Relaxed structures: CoCu2

The amount of Fe in CoCu2 was varied, by putting it in place of one Cu atom in cells of 27, 15 and 6 atoms. In each cell the atoms and the lattice relaxed.

CoCu2 (I4/mmm), spin-polarized, relaxed in r2SCAN (VASP):
{"group": "I4/mmm", "cell": {"a": 2.462, "c": 11.188}, "sites": [["Co", "2a", 0, 0, 0], ["Cu", "4e", 0, 0, 0.3335]]}

Fe substituting for Cu in CoCu2 (I4/mmm), 5.56% Fe, spin-polarized, relaxed in PBEsol (VASP):
{"group": "I4mm", "cell": {"a": 7.399, "c": 10.882}, "sites": [["Co", "2a", 0, 0, 0.3334], ["Co", "8c", 0.1669, 0.1669, 0.8354], ["Co", "8d", 0, 0.3322, 0.3333], ["Cu", "2a", 0, 0, 0.6702], ["Cu", "8c", 0.1655, 0.1655, 0.1662], ["Cu", "8c", 0.1662, 0.1662, 0.4997], ["Cu", "8d", 0, 0.3331, 0.6691], ["Cu", "8d", 0, 0.3352, 0.9989], ["Fe", "2a", 0, 0, 0.9862]]}

Fe substituting for Cu in CoCu2 (I4/mmm), 10% Fe, spin-polarized, relaxed in PBEsol (VASP):
{"group": "I4", "cell": {"a": 5.531, "c": 10.823}, "sites": [["Co", "2a", 0, 0, 0.3992], ["Co", "8c", 0.1024, 0.7015, 0.8982], ["Cu", "2a", 0, 0, 0.0635], ["Cu", "8c", 0.0973, 0.7004, 0.2337], ["Cu", "8c", 0.0997, 0.7018, 0.5658], ["Fe", "2a", 0, 0, 0.7461]]}

Fe substituting for Cu in CoCu2 (I4/mmm), 25% Fe, spin-polarized, relaxed in PBEsol (VASP):
6
Lattice="2.5159 2.5159 0 2.5193 -2.5193 0 1.258 1.258 -5.2196" pbc="T T T"
Co 1.258 1.258 -5.185
Co 3.776 1.256 -5.168
Fe 2.518 -0.002 -3.604
Cu 2.516 2.516 -3.472
Cu 1.258 1.258 -1.717
Cu 3.776 1.256 -1.732

Fe substituting for Cu in CoCu2 (I4/mmm), 25% Fe, spin-polarized, relaxed in r2SCAN (VASP):
6
Lattice="2.5004 2.5004 0 2.5107 -2.5107 0 1.2502 1.2502 -5.4562" pbc="T T T"
Co 3.756 1.245 -5.427
Co 1.25 1.25 -5.439
Fe 2.506 -0.005 -3.723
Cu 2.5 2.5 -3.606
Cu 3.756 1.245 -1.809
Cu 1.25 1.25 -1.821
